Relaxed structures: BaPd2

In BaPd2, one Pd atom in 16 was replaced by Li, Pt or Au. All runs used one cell of 24 atoms, in which the atoms and the lattice relaxed.

Li substituting for Pd in BaPd2 (Fd-3m), 1 in 16, relaxed in r2SCAN (VASP):
{"group": "R-3m", "cell": {"a": 11.402, "c": 13.793}, "sites": [["Ba", "6c", 0, 0, 0.3758], ["Ba", "18h", 0.0055, 0.5028, 0.3752], ["Li", "3a", 0, 0, 0], ["Pd", "9e", 0, 0.5, 0], ["Pd", "18g", 0, 0.2505, 0.5], ["Pd", "18h", 0.083, 0.1661, 0.1638]]}

Li substituting for Pd in BaPd2 (Fd-3m), 1 in 16, relaxed in PBEsol (VASP):
{"group": "R-3m", "cell": {"a": 11.218, "c": 13.616}, "sites": [["Ba", "6c", 0, 0, 0.3761], ["Ba", "18h", 0.0051, 0.5026, 0.3754], ["Li", "3a", 0, 0, 0], ["Pd", "9e", 0, 0.5, 0], ["Pd", "18g", 0, 0.2505, 0.5], ["Pd", "18h", 0.083, 0.166, 0.1644]]}

Pt substituting for Pd in BaPd2 (Fd-3m), 1 in 16, relaxed in r2SCAN (VASP):
{"group": "R-3m", "cell": {"a": 11.344, "c": 13.869}, "sites": [["Ba", "6c", 0, 0, 0.3746], ["Ba", "18h", 0.0002, 0.5001, 0.6252], ["Pd", "9e", 0, 0.5, 0], ["Pd", "18g", 0, 0.2499, 0.5], ["Pd", "18h", 0.0833, 0.1666, 0.1658], ["Pt", "3a", 0, 0, 0]]}

Pt substituting for Pd in BaPd2 (Fd-3m), 1 in 16, relaxed in PBEsol (VASP):
{"group": "R-3m", "cell": {"a": 11.18, "c": 13.661}, "sites": [["Ba", "6c", 0, 0, 0.3746], ["Ba", "18h", 0, 0.5, 0.6252], ["Pd", "9e", 0, 0.5, 0], ["Pd", "18g", 0, 0.2499, 0.5], ["Pd", "18h", 0.0834, 0.1669, 0.1659], ["Pt", "3a", 0, 0, 0]]}

Au substituting for Pd in BaPd2 (Fd-3m), 1 in 16, relaxed in r2SCAN (VASP):
{"group": "R-3m", "cell": {"a": 11.396, "c": 13.865}, "sites": [["Au", "3a", 0, 0, 0], ["Ba", "6c", 0, 0, 0.3759], ["Ba", "18h", 0.0037, 0.5019, 0.3747], ["Pd", "9e", 0, 0.5, 0], ["Pd", "18g", 0, 0.2501, 0.5], ["Pd", "18h", 0.0839, 0.1677, 0.1666]]}

Au substituting for Pd in BaPd2 (Fd-3m), 1 in 16, relaxed in PBEsol (VASP):
{"group": "R-3m", "cell": {"a": 11.223, "c": 13.664}, "sites": [["Au", "3a", 0, 0, 0], ["Ba", "6c", 0, 0, 0.3759], ["Ba", "18h", 0.0037, 0.5019, 0.3748], ["Pd", "9e", 0, 0.5, 0], ["Pd", "18g", 0, 0.2501, 0.5], ["Pd", "18h", 0.0838, 0.1676, 0.1666]]}
